Computed properties of BaSrZrTiO6 (P4/nmm)

This crystal was derived from Ba2ZrTiO6 (Imm2; itself made from BaTiO3 by substitution) by replacing 50% of the Ba by Sr in an ordered pattern, then rearranging the Sr and Ba atoms into a pattern of space group P4/nmm.

r2SCAN: meta-GGA DFT (our DFT code), gave the structure
HSEsol: hybrid DFT (VASP), at the r2SCAN geometry
PBEsol: plane-wave DFT (our DFT code), relaxed for itself

Computing times, on virtual CPUs of a shared Intel Xeon (Granite Rapids) server
Method | k-points | One run
r2SCAN (our DFT code) | 4×4×3 | 56 s on 1 CPU
r2SCAN (VASP) | 4×4×3 | not given
PBEsol (our DFT code) | 4×4×3 | 29 s on 1 CPU
rSCAN (VASP) | 4×4×3 | not given
HSEsol (VASP) | 2×2×2 | not given
One run is the wall time to compute the 20-atom cell from scratch, at fixed geometry with those k-points, plus any analysis of its bands, orbitals and charges, which differs between methods.

The crystal is tetragonal (P4/nmm). Its primitive cell in extended XYZ format, in Å:
20
Lattice="-2.8708 4.0599 -2.8708 -2.8708 -4.0599 -2.8708 -5.7407 0 5.7407" pbc="T T T"
O -4.22 0 -1.414
O -10.049 0 -1.328
O -1.475 0 -1.373
O -7.221 0 -1.368
O -8.655 1.971 0.066
O -2.827 1.971 -0.021
O -7.262 0 1.459
O -1.434 0 1.373
O -10.008 0 1.418
O -4.261 0 1.413
O -2.827 -1.971 -0.021
O -8.655 -1.971 0.066
Ti -2.838 0 -0.009
Ti -8.644 0 0.055
Zr -5.726 0 -2.864
Zr -5.756 0 2.909
Sr -2.871 2.03 -2.848
Sr -2.871 -2.03 -2.848
Ba -5.741 -2.03 0.023
Ba -5.741 2.03 0.023

At 0 K, PBEsol finds it unstable, with imaginary vibration at the zone centre (down to 83i cm⁻¹).

Property | r2SCAN | HSEsol | PBEsol
Band gap (eV) | 2.86 | 3.80 | 2.41
Formation energy (eV/atom) | −3.504 | n/a | −3.297
Volume per atom (Å³) | 13.38 | n/a | 13.18
Harmonic-mean electron mass (m_e) | 0.653 | n/a | 0.584

In r2SCAN the gap is direct in this ordered cell; the valence edge is mainly O p; the conduction edge is mainly Ti d and Zr d.

A sample of this composition has been made, with a cell that fits Pm-3m (Rout, 2006).